Li2SeO4 (P21/c)

This crystal was built from Li2SO4 (P21/c) by replacing S by Se.

The geometry is from r2SCAN (our DFT code, 500 eV cutoff) under symmetry constraints. Single-point runs followed with the hybrid PBE0@PBE (GPAW). Values from PBEsol (our DFT code) and the machine-learned potential SevenNet-0 follow a separate relaxation.

Computing times, on virtual CPUs of a shared Intel Xeon (Granite Rapids) server
Method | k-points | One run
r2SCAN (our DFT code) | 3×5×3 | 2.3 min on 2 CPUs
r2SCAN (VASP) | 3×5×3 | not given
PBEsol (our DFT code) | 3×5×3 | 3.1 min on 1 CPU
r2SCAN+rVV10 (VASP) | 3×5×3 | not given
PBE0@PBE (GPAW) | 2×3×2 | not given
SevenNet-0 | n/a | under 1 s on 1 CPU
One run is the wall time to compute the 28-atom cell from scratch, at fixed geometry with those k-points, plus any analysis of its bands, orbitals and charges, which differs between methods.

data_Li2SeO4
_symmetry_space_group_name_H-M 'P21/c'
_symmetry_Int_Tables_number 14
_cell_length_a 8.671
_cell_length_b 5.137
_cell_length_c 8.449
_cell_angle_alpha 90
_cell_angle_beta 107.91
_cell_angle_gamma 90
loop_
_atom_site_label
_atom_site_fract_x
_atom_site_fract_y
_atom_site_fract_z
Li1 0.8715 0.0886 0.0538
Li2 0.6182 0.0825 0.2902
O1 0.5879 0.4447 0.2147
O2 0.2786 0.3895 0.3537
O3 0.7759 0.4353 0.0142
O4 0.097 0.0104 0.159
Se1 0.2529 0.0745 0.3223

Li has 4 O at 1.91 to 1.99 Å; Se has 4 O at 1.64 to 1.65 Å.

Property | Method and value
Band gap (eV) | r2SCAN gives 5.03, PBE0@PBE gives 7.18, PBEsol gives 4.19
Formation energy (eV/atom) | r2SCAN gives −1.561, PBEsol gives −1.500, SevenNet-0 gives −1.476
Volume per atom (Å³) | r2SCAN gives 12.79, PBEsol gives 13.02, SevenNet-0 gives 13.71
Bulk modulus (GPa) | SevenNet-0 gives 34
Harmonic-mean electron mass (m_e) | r2SCAN gives 0.721, PBEsol gives 0.753

In r2SCAN the gap is nearly direct; the valence edge is mainly O p.

At 0 K, SevenNet-0 finds no imaginary vibration in a supercell of 56 atoms.